Relaxed structures: TiRuO3

In TiRuO3 at 5 GPa, every Ru atom was replaced by V, Fe or Ir. Each began in the structure of TiRuO3, and the atoms and the lattice relaxed at 5 GPa within its symmetry.

TiRuO3 (R3c), at 5 GPa, relaxed in PBEsol (Quantum ESPRESSO):
{"group": "R3c", "cell": {"a": 4.738, "c": 15.129}, "sites": [["O", "18b", 0.0025, 0.3434, 0.7177], ["Ru", "6a", 0, 0, 0.2962], ["Ti", "6a", 0, 0, 0.4737]]}

TiVO3 (R3c), at 5 GPa, spin-polarized, relaxed in PBEsol (Quantum ESPRESSO):
{"group": "R3c", "cell": {"a": 4.893, "c": 13.947}, "sites": [["O", "18b", 0.0166, 0.3449, 0.2829], ["Ti", "6a", 0, 0, 0.021], ["V", "6a", 0, 0, 0.2074]]}

TiFeO3 (R3c), at 5 GPa, spin-polarized, relaxed in PBEsol (Quantum ESPRESSO):
{"group": "R3c", "cell": {"a": 5.002, "c": 13.663}, "sites": [["Fe", "6a", 0, 0, 0.281], ["O", "18b", 0.0331, 0.3466, 0.0522], ["Ti", "6a", 0, 0, 0.4853]]}

TiIrO3 (R3c), at 5 GPa, spin-polarized, relaxed in PBEsol (Quantum ESPRESSO):
{"group": "R3c", "cell": {"a": 4.835, "c": 15.268}, "sites": [["Ir", "6a", 0, 0, 0.2937], ["O", "18b", 0.0171, 0.3343, 0.0511], ["Ti", "6a", 0, 0, 0.476]]}
